Relaxed structures: Pt3SSe3Te2

In Pt3SSe3Te2, one Se atom in 12 (site 3 of 3) was replaced by Sb or Bi. All runs used one cell of 36 atoms, in which the atoms and the lattice relaxed.

Sb substituting for Se (site 3 of 3) in Pt3SSe3Te2 (P3m1), 1 in 12, relaxed in PBE+D3(BJ) (VASP):
{"group": "P3m1", "cell": {"a": 7.71, "c": 14.621}, "sites": [["Pt", "1b", "1/3", "2/3", 0.3544], ["Pt", "1b", "1/3", "2/3", 0.6626], ["Pt", "1b", "1/3", "2/3", 0.9869], ["Pt", "3d", 0.3331, 0.1666, 0.3534], ["Pt", "3d", 0.3335, 0.1667, 0.9877], ["Pt", "3d", 0.3387, 0.1693, 0.6609], ["S", "1a", 0, 0, 0.4328], ["S", "3d", 0.5009, 0.0019, 0.4326], ["Sb", "1a", 0, 0, 0.7557], ["Se", "1c", "2/3", "1/3", 0.5659], ["Se", "1c", "2/3", "1/3", 0.8987], ["Se", "3d", 0.1649, 0.3299, 0.8985], ["Se", "3d", 0.1654, 0.3307, 0.5793], ["Se", "3d", 0.5017, 0.0033, 0.7451], ["Te", "1a", 0, 0, 0.085], ["Te", "1c", "2/3", "1/3", 0.2581], ["Te", "3d", 0.0001, 0.5, 0.0836], ["Te", "3d", 0.167, 0.3339, 0.259]]}

Bi substituting for Se (site 3 of 3) in Pt3SSe3Te2 (P3m1), 1 in 12, relaxed in PBE+D3(BJ) (VASP):
{"group": "P3m1", "cell": {"a": 7.719, "c": 14.721}, "sites": [["Bi", "1a", 0, 0, 0.7597], ["Pt", "1b", "1/3", "2/3", 0.3538], ["Pt", "1b", "1/3", "2/3", 0.6609], ["Pt", "1b", "1/3", "2/3", 0.9903], ["Pt", "3d", 0.3329, 0.1664, 0.3527], ["Pt", "3d", 0.334, 0.167, 0.9901], ["Pt", "3d", 0.342, 0.171, 0.6576], ["S", "1a", 0, 0, 0.4314], ["S", "3d", 0.5013, 0.0025, 0.4313], ["Se", "1c", "2/3", "1/3", 0.5609], ["Se", "1c", "2/3", "1/3", 0.9012], ["Se", "3d", 0.1653, 0.3306, 0.5781], ["Se", "3d", 0.1664, 0.3327, 0.9023], ["Se", "3d", 0.5023, 0.0045, 0.7421], ["Te", "1a", 0, 0, 0.0864], ["Te", "1c", "2/3", "1/3", 0.2583], ["Te", "3d", 0.1671, 0.3341, 0.2592], ["Te", "3d", 0.5003, 0.0006, 0.0856]]}
